Relaxed structures: GeSi3

Films of GeSi3 with (010) faces were cut to different thicknesses. Hydrogen caps every broken bond. Indices refer to the conventional cell of the ordered crystal (Imm2). On the hexagonal axes of the simpler crystal in which Si and Ge aren't told apart, (010) is of the type {0001}. The in-plane lattice was held at the bulk's, and all atoms relaxed.

The (010) surface of GeSi3 (Imm2), 6.4 Å film, hydrogen-capped, relaxed in PBEsol (VASP):
12
Lattice="3.8688 0 0 0 6.6851 0 0 0 20.0661" pbc="T T F"
H 0 2.222 6.514
H 1.934 5.576 6.588
Ge 0 2.226 8.06
Si 1.934 5.572 8.094
Si 1.934 1.097 8.855
Si 0 4.476 8.851
Si 1.934 1.133 11.215
Si 0 4.44 11.211
Si 0 2.229 11.972
Ge 1.934 5.569 12.006
H 0 2.234 13.479
H 1.934 5.564 13.552

The (010) surface of GeSi3 (Imm2), 12.8 Å film, hydrogen-capped, relaxed in PBEsol (VASP):
20
Lattice="3.8688 0 0 0 6.6851 0 0 0 26.4599" pbc="T T F"
H 0 2.197 6.513
H 1.934 5.599 6.6
Ge 0 2.22 8.06
Si 1.934 5.576 8.108
Si 0 4.468 8.847
Si 1.934 1.103 8.872
Si 1.934 1.146 11.235
Si 0 4.428 11.208
Si 0 2.232 12.041
Ge 1.934 5.568 12.008
Si 0 2.232 14.419
Ge 1.934 5.568 14.452
Si 1.934 1.146 15.225
Si 0 4.428 15.252
Si 1.934 1.103 17.588
Si 0 4.468 17.613
Ge 0 2.22 18.4
Si 1.934 5.576 18.352
H 0 2.197 19.947
H 1.934 5.599 19.86

The (010) surface of GeSi3 (Imm2), 19.2 Å film, hydrogen-capped, relaxed in PBEsol (VASP):
28
Lattice="3.8688 0 0 0 6.6851 0 0 0 32.8538" pbc="T T F"
H 0 2.193 6.522
H 1.934 5.604 6.608
Ge 0 2.219 8.069
Si 1.934 5.578 8.116
Si 1.934 1.104 8.883
Si 0 4.468 8.852
Si 1.934 1.147 11.246
Si 0 4.427 11.213
Ge 1.934 5.567 12.011
Si 0 2.233 12.053
Si 0 2.233 14.433
Ge 1.934 5.565 14.455
Si 1.934 1.139 15.229
Si 0 4.433 15.262
Si 1.934 1.091 17.592
Si 0 4.482 17.625
Ge 0 2.222 18.399
Si 1.934 5.575 18.421
Ge 0 2.224 20.843
Si 1.934 5.575 20.801
Si 1.934 1.084 21.641
Si 0 4.49 21.608
Si 1.934 1.126 24.002
Si 0 4.447 23.971
Si 0 2.235 24.738
Ge 1.934 5.562 24.785
H 0 2.262 26.245
H 1.934 5.535 26.331
